Cubic VCr3Pt12 from first principles

This crystal was modelled from VPt3 (Pm-3m) by replacing 75% of the V by Cr in an ordered pattern.

How was it computed?
PBEsol: plane-wave DFT (VASP), gave the structure
SevenNet-l3i5: machine-learned potential, relaxed for itself
SCAN+rVV10: meta-GGA DFT (VASP), at the PBEsol geometry

Computing times, on virtual CPUs of a shared AMD EPYC server
Method | k-points | One run
PBEsol (VASP) | 5×5×5 | not given
SCAN+rVV10 (VASP) | 5×5×5 | not given
r2SCAN (our DFT code) | 5×5×5 | 57 s on 1 CPU
SevenNet-l3i5 | n/a | under 1 s on 1 CPU
PBEsol+DMFT (w2dynamics) | 6×6×6 | not given
One run is the wall time to compute the 16-atom cell from scratch, at fixed geometry with those k-points, plus any analysis of its bands, orbitals and charges, which differs between methods. DMFT's k-points and times are for primitive cells, which can have fewer atoms, and one run covers its bands and all the iterations of its loop.

The orbital moments come from the runs for the magnetic anisotropy, which add spin-orbit coupling to each method's collinear density on a finer k-mesh than the one listed (in the first method, 8×8×8), with the spins along a cube axis. The element is Cr. Such a moment is a mean over its atoms, is positive along an atom's spin, and counts only what lies near the atom, in a way that differs between programs. In tests, PBEsol's were about right for Ni, but 25 to 40% below the measured ones for Fe and Co. SCAN+rVV10 is the meta-GGA SCAN with nonlocal correlation for dispersion forces. Bulk VCr3Pt12 was computed with parallel spins. At its relaxed geometry under PBEsol, one antiparallel start ends about 135 meV per magnetic atom higher, and no other order was tried.

Where are the atoms?
Cubic, Im-3m (No. 229), with a = 7.725 Å
Cr 6b (0, 0, 1/2)
V 2a (0, 0, 0)
Pt 24h (0, 0.249, 0.249)

What is known of its stability?
At 0 K, PBEsol in our DFT code finds no imaginary vibration at the zone centre. Its PBEsol energy of mixing from VPt3 and CrPt3 in the Pm-3m structure is −14 meV/atom.

What does the calculation predict?
Property | PBEsol | SevenNet-l3i5 | SCAN+rVV10
Formation energy (eV/atom) | −0.305 | −0.327 | n/a
Spin moment per atom (μB) | 0.57 | n/a | 0.69
Volume per atom (Å³) | 14.41 | 15.08 | n/a
Orbital moment of the most magnetic element (μB) | 0.126 | n/a | n/a

It has no band gap in PBEsol, and the states at the Fermi level are mainly Pt d and Cr d. Dynamical mean-field theory (PBEsol+DMFT in w2dynamics; U = 4.5 eV and J = 0.7 eV on Cr d; U = 4.9 eV and J = 0.64 eV on V d) describes the paramagnet at 600 K. Such results depend on U and J. The paramagnet is a bad metal, in which d electrons of Cr scatter too strongly to form quasiparticles, so it has no mass enhancement. It has unscreened d moments of up to 3.5 μB.